Relaxed structures: In5GaN5As

Biaxial strain was applied to In5GaN5As in the (001) plane. Positive strain is tensile. Indices refer to the conventional cell of the ordered crystal (Cm). The atoms and the rest of the lattice relaxed, so that the only stress is the imposed one.

In5GaN5As (Cm), relaxed in r2SCAN (VASP):
{"group": "Cm", "cell": {"a": 13.472, "b": 3.578, "c": 8.556, "beta": 105.48}, "sites": [["As", "2a", 0.2292, 0, 0.0958], ["Ga", "2a", 0.4529, 0, 0.891], ["In", "2a", 0.0525, 0, 0.6262], ["In", "2a", 0.0884, 0, 0.2358], ["In", "2a", 0.2298, 0.5, 0.8919], ["In", "2a", 0.2815, 0.5, 0.5492], ["In", "2a", 0.4, 0, 0.2942], ["N", "2a", 0.0022, 0.5, 0.1365], ["N", "2a", 0.0626, 0.5, 0.7699], ["N", "2a", 0.1784, 0, 0.4975], ["N", "2a", 0.3716, 0.5, 0.8134], ["N", "2a", 0.4109, 0.5, 0.4386]]}

In5GaN5As (Cm), relaxed in PBEsol (VASP):
{"group": "Cm", "cell": {"a": 13.457, "b": 3.548, "c": 8.55, "beta": 105.55}, "sites": [["As", "2a", 0.2285, 0, 0.0964], ["Ga", "2a", 0.4531, 0, 0.8912], ["In", "2a", 0.0529, 0, 0.6258], ["In", "2a", 0.088, 0, 0.2374], ["In", "2a", 0.2301, 0.5, 0.8895], ["In", "2a", 0.2817, 0.5, 0.5491], ["In", "2a", 0.3999, 0, 0.2938], ["N", "2a", 0.0017, 0.5, 0.1362], ["N", "2a", 0.0629, 0.5, 0.7709], ["N", "2a", 0.1782, 0, 0.4975], ["N", "2a", 0.3721, 0.5, 0.8131], ["N", "2a", 0.411, 0.5, 0.4392]]}

In5GaN5As (Cm), -2% biaxial strain in the (001) plane, relaxed in r2SCAN (VASP):
{"group": "Cm", "cell": {"a": 13.204, "b": 3.506, "c": 8.708, "beta": 105.17}, "sites": [["As", "2a", 0.2287, 0, 0.0952], ["Ga", "2a", 0.4541, 0, 0.8926], ["In", "2a", 0.0526, 0, 0.6251], ["In", "2a", 0.0885, 0, 0.2378], ["In", "2a", 0.2306, 0.5, 0.8917], ["In", "2a", 0.2818, 0.5, 0.5519], ["In", "2a", 0.3988, 0, 0.2942], ["N", "2a", 0.0005, 0.5, 0.1345], ["N", "2a", 0.0636, 0.5, 0.7705], ["N", "2a", 0.1772, 0, 0.4948], ["N", "2a", 0.3725, 0.5, 0.8121], ["N", "2a", 0.411, 0.5, 0.4397]]}

In5GaN5As (Cm), -2% biaxial strain in the (001) plane, relaxed in PBEsol (VASP):
{"group": "Cm", "cell": {"a": 13.188, "b": 3.477, "c": 8.697, "beta": 105.27}, "sites": [["As", "2a", 0.2275, 0, 0.0951], ["Ga", "2a", 0.4544, 0, 0.8929], ["In", "2a", 0.0531, 0, 0.6248], ["In", "2a", 0.0882, 0, 0.2392], ["In", "2a", 0.2311, 0.5, 0.8903], ["In", "2a", 0.2823, 0.5, 0.5518], ["In", "2a", 0.3983, 0, 0.2933], ["N", "2a", 0.0639, 0.5, 0.7715], ["N", "2a", 0.1771, 0, 0.4949], ["N", "2a", 0.373, 0.5, 0.8118], ["N", "2a", 0.4112, 0.5, 0.4401], ["N", "2a", 0.4999, 0, 0.1342]]}

In5GaN5As (Cm), -1% biaxial strain in the (001) plane, relaxed in r2SCAN (VASP):
{"group": "Cm", "cell": {"a": 13.339, "b": 3.542, "c": 8.632, "beta": 105.31}, "sites": [["As", "2a", 0.2291, 0, 0.0957], ["Ga", "2a", 0.4534, 0, 0.8917], ["In", "2a", 0.0526, 0, 0.6256], ["In", "2a", 0.0885, 0, 0.2367], ["In", "2a", 0.2301, 0.5, 0.8917], ["In", "2a", 0.2816, 0.5, 0.5505], ["In", "2a", 0.3995, 0, 0.2943], ["N", "2a", 0.0014, 0.5, 0.1354], ["N", "2a", 0.0631, 0.5, 0.7703], ["N", "2a", 0.1778, 0, 0.496], ["N", "2a", 0.372, 0.5, 0.8127], ["N", "2a", 0.411, 0.5, 0.4393]]}

In5GaN5As (Cm), -1% biaxial strain in the (001) plane, relaxed in PBEsol (VASP):
{"group": "Cm", "cell": {"a": 13.322, "b": 3.513, "c": 8.623, "beta": 105.39}, "sites": [["As", "2a", 0.2281, 0, 0.0959], ["Ga", "2a", 0.4537, 0, 0.892], ["In", "2a", 0.053, 0, 0.6253], ["In", "2a", 0.0881, 0, 0.2382], ["In", "2a", 0.2305, 0.5, 0.8899], ["In", "2a", 0.2819, 0.5, 0.5504], ["In", "2a", 0.3992, 0, 0.2936], ["N", "2a", 0.0008, 0.5, 0.1351], ["N", "2a", 0.0634, 0.5, 0.7713], ["N", "2a", 0.1777, 0, 0.4962], ["N", "2a", 0.3725, 0.5, 0.8124], ["N", "2a", 0.4111, 0.5, 0.4397]]}

In5GaN5As (Cm), +1% biaxial strain in the (001) plane, relaxed in r2SCAN (VASP):
{"group": "Cm", "cell": {"a": 13.608, "b": 3.614, "c": 8.48, "beta": 105.66}, "sites": [["As", "2a", 0.2293, 0, 0.0961], ["Ga", "2a", 0.4525, 0, 0.8902], ["In", "2a", 0.0524, 0, 0.6267], ["In", "2a", 0.0883, 0, 0.235], ["In", "2a", 0.2295, 0.5, 0.8919], ["In", "2a", 0.2814, 0.5, 0.548], ["In", "2a", 0.4004, 0, 0.294], ["N", "2a", 0.003, 0.5, 0.1376], ["N", "2a", 0.0621, 0.5, 0.7695], ["N", "2a", 0.179, 0, 0.4989], ["N", "2a", 0.3712, 0.5, 0.8141], ["N", "2a", 0.4108, 0.5, 0.438]]}

In5GaN5As (Cm), +1% biaxial strain in the (001) plane, relaxed in PBEsol (VASP):
{"group": "Cm", "cell": {"a": 13.591, "b": 3.584, "c": 8.477, "beta": 105.73}, "sites": [["As", "2a", 0.2287, 0, 0.0967], ["Ga", "2a", 0.4526, 0, 0.8905], ["In", "2a", 0.0528, 0, 0.6262], ["In", "2a", 0.0879, 0, 0.2366], ["In", "2a", 0.2297, 0.5, 0.8892], ["In", "2a", 0.2815, 0.5, 0.5478], ["In", "2a", 0.4004, 0, 0.2939], ["N", "2a", 0.0025, 0.5, 0.1373], ["N", "2a", 0.0624, 0.5, 0.7705], ["N", "2a", 0.1789, 0, 0.4989], ["N", "2a", 0.3717, 0.5, 0.8138], ["N", "2a", 0.4109, 0.5, 0.4386]]}

In5GaN5As (Cm), +2% biaxial strain in the (001) plane, relaxed in r2SCAN (VASP):
{"group": "Cm", "cell": {"a": 13.743, "b": 3.649, "c": 8.404, "beta": 105.87}, "sites": [["As", "2a", 0.2292, 0, 0.096], ["Ga", "2a", 0.4524, 0, 0.8896], ["In", "2a", 0.0523, 0, 0.6272], ["In", "2a", 0.0882, 0, 0.2344], ["In", "2a", 0.2293, 0.5, 0.892], ["In", "2a", 0.2813, 0.5, 0.5469], ["In", "2a", 0.4006, 0, 0.2937], ["N", "2a", 0.0038, 0.5, 0.1389], ["N", "2a", 0.0616, 0.5, 0.7688], ["N", "2a", 0.1795, 0, 0.5004], ["N", "2a", 0.3711, 0.5, 0.815], ["N", "2a", 0.4106, 0.5, 0.4372]]}

In5GaN5As (Cm), +2% biaxial strain in the (001) plane, relaxed in PBEsol (VASP):
{"group": "Cm", "cell": {"a": 13.726, "b": 3.619, "c": 8.401, "beta": 105.93}, "sites": [["As", "2a", 0.2287, 0, 0.0969], ["Ga", "2a", 0.4523, 0, 0.8898], ["In", "2a", 0.0527, 0, 0.6267], ["In", "2a", 0.0878, 0, 0.2359], ["In", "2a", 0.2294, 0.5, 0.8891], ["In", "2a", 0.2815, 0.5, 0.5466], ["In", "2a", 0.4008, 0, 0.2937], ["N", "2a", 0.0033, 0.5, 0.1385], ["N", "2a", 0.0619, 0.5, 0.77], ["N", "2a", 0.1795, 0, 0.5004], ["N", "2a", 0.3714, 0.5, 0.8146], ["N", "2a", 0.4107, 0.5, 0.4378]]}

In5GaN5As (Cm), +2% biaxial strain in the (001) plane, other dimensions held, relaxed in r2SCAN (VASP):
{"group": "Cm", "cell": {"a": 13.743, "b": 3.649, "c": 8.568, "beta": 105.76}, "sites": [["As", "2a", 0.2301, 0, 0.0961], ["Ga", "2a", 0.4526, 0, 0.8905], ["In", "2a", 0.0521, 0, 0.6261], ["In", "2a", 0.089, 0, 0.2343], ["In", "2a", 0.2289, 0.5, 0.8927], ["In", "2a", 0.2813, 0.5, 0.5486], ["In", "2a", 0.4011, 0, 0.2944], ["N", "2a", 0.0035, 0.5, 0.1383], ["N", "2a", 0.0617, 0.5, 0.7686], ["N", "2a", 0.1788, 0, 0.4982], ["N", "2a", 0.3702, 0.5, 0.8143], ["N", "2a", 0.4106, 0.5, 0.4378]]}

In5GaN5As (Cm), +2% biaxial strain in the (001) plane, other dimensions held, relaxed in PBEsol (VASP):
{"group": "Cm", "cell": {"a": 13.726, "b": 3.619, "c": 8.562, "beta": 105.84}, "sites": [["As", "2a", 0.2296, 0, 0.097], ["Ga", "2a", 0.4524, 0, 0.8905], ["In", "2a", 0.0525, 0, 0.6257], ["In", "2a", 0.0886, 0, 0.2357], ["In", "2a", 0.229, 0.5, 0.89], ["In", "2a", 0.2815, 0.5, 0.5483], ["In", "2a", 0.4012, 0, 0.2944], ["N", "2a", 0.0031, 0.5, 0.138], ["N", "2a", 0.062, 0.5, 0.7696], ["N", "2a", 0.1787, 0, 0.4982], ["N", "2a", 0.3706, 0.5, 0.814], ["N", "2a", 0.4107, 0.5, 0.4384]]}
